Relaxed structures: ScYO3

In ScYO3 at 10 GPa, every Y atom was replaced by Al or Lu. Each began in the structure of ScYO3, and the atoms and the lattice relaxed at 10 GPa within its symmetry.

ScAlO3 (P3m1), at 10 GPa, relaxed in PBEsol (VASP):
{"group": "P3m1", "cell": {"a": 3.105, "c": 5.99}, "sites": [["Al", "1a", 0, 0, 0.6794], ["O", "1a", 0, 0, 0.3827], ["O", "1b", "1/3", "2/3", 0.0328], ["O", "1c", "2/3", "1/3", 0.7141], ["Sc", "1c", "2/3", "1/3", 0.191]]}

ScLuO3 (P3m1), at 10 GPa, relaxed in PBEsol (VASP):
{"group": "P3m1", "cell": {"a": 3.413, "c": 5.423}, "sites": [["Lu", "1a", 0, 0, 0.7641], ["O", "1a", 0, 0, 0.3413], ["O", "1b", "1/3", "2/3", 0.9999], ["O", "1c", "2/3", "1/3", 0.638], ["Sc", "1c", "2/3", "1/3", 0.2568]]}
